Relaxed structures: Cd5STe4

In Cd5STe4, every Cd atom was replaced by Mg, Zn or Hg. Each began in the structure of Cd5STe4, and the atoms and the lattice relaxed within its symmetry.

Mg5STe4 (R3m), relaxed in LDA (SIESTA):
{"group": "R3m", "cell": {"a": 4.415, "c": 54.311}, "sites": [["Mg", "3a", 0, 0, 0.2028], ["Mg", "3a", 0, 0, 0.397], ["Mg", "3a", 0, 0, 0.6056], ["Mg", "3a", 0, 0, 0.7999], ["Mg", "3a", 0, 0, 0.994], ["S", "3a", 0, 0, 0.9492], ["Te", "3a", 0, 0, 0.1518], ["Te", "3a", 0, 0, 0.346], ["Te", "3a", 0, 0, 0.5546], ["Te", "3a", 0, 0, 0.7489]]}

Zn5STe4 (R3m), relaxed in LDA (SIESTA):
{"group": "R3m", "cell": {"a": 4.181, "c": 51.317}, "sites": [["S", "3a", 0, 0, 0.0506], ["Te", "3a", 0, 0, 0.251], ["Te", "3a", 0, 0, 0.4459], ["Te", "3a", 0, 0, 0.6536], ["Te", "3a", 0, 0, 0.8484], ["Zn", "3a", 0, 0, 0.0056], ["Zn", "3a", 0, 0, 0.2001], ["Zn", "3a", 0, 0, 0.3947], ["Zn", "3a", 0, 0, 0.6027], ["Zn", "3a", 0, 0, 0.7976]]}

Hg5STe4 (Cm), held on the lattice of Cd5STe4, relaxed in PBE (VASP):
{"group": "Cm", "cell": {"a": 7.945, "b": 4.587, "c": 18.905, "beta": 98.05}, "sites": [["Hg", "2a", 0.0045, 0, 0.014], ["Hg", "2a", 0.1027, 0.5, 0.8076], ["Hg", "2a", 0.2003, 0, 0.6005], ["Hg", "2a", 0.2979, 0.5, 0.3935], ["Hg", "2a", 0.3952, 0, 0.1862], ["S", "2a", 0.0505, 0, 0.1519], ["Te", "2a", 0.1529, 0.5, 0.9591], ["Te", "2a", 0.2509, 0, 0.7523], ["Te", "2a", 0.3486, 0.5, 0.5455], ["Te", "2a", 0.4465, 0, 0.3393]]}

Hg5STe4 (Cm), held on the lattice of Cd5STe4, relaxed in LDA (SIESTA):
{"group": "Cm", "cell": {"a": 7.71, "b": 4.451, "c": 18.373, "beta": 98.04}, "sites": [["Hg", "2a", 0.1053, 0.5, 0.8167], ["Hg", "2a", 0.2026, 0, 0.6075], ["Hg", "2a", 0.2997, 0.5, 0.3995], ["Hg", "2a", 0.3972, 0, 0.1916], ["Hg", "2a", 0.4946, 0.5, 0.9836], ["S", "2a", 0.4487, 0.5, 0.8457], ["Te", "2a", 0.0542, 0.5, 0.6626], ["Te", "2a", 0.1517, 0, 0.4553], ["Te", "2a", 0.2492, 0.5, 0.2476], ["Te", "2a", 0.3468, 0, 0.0399]]}
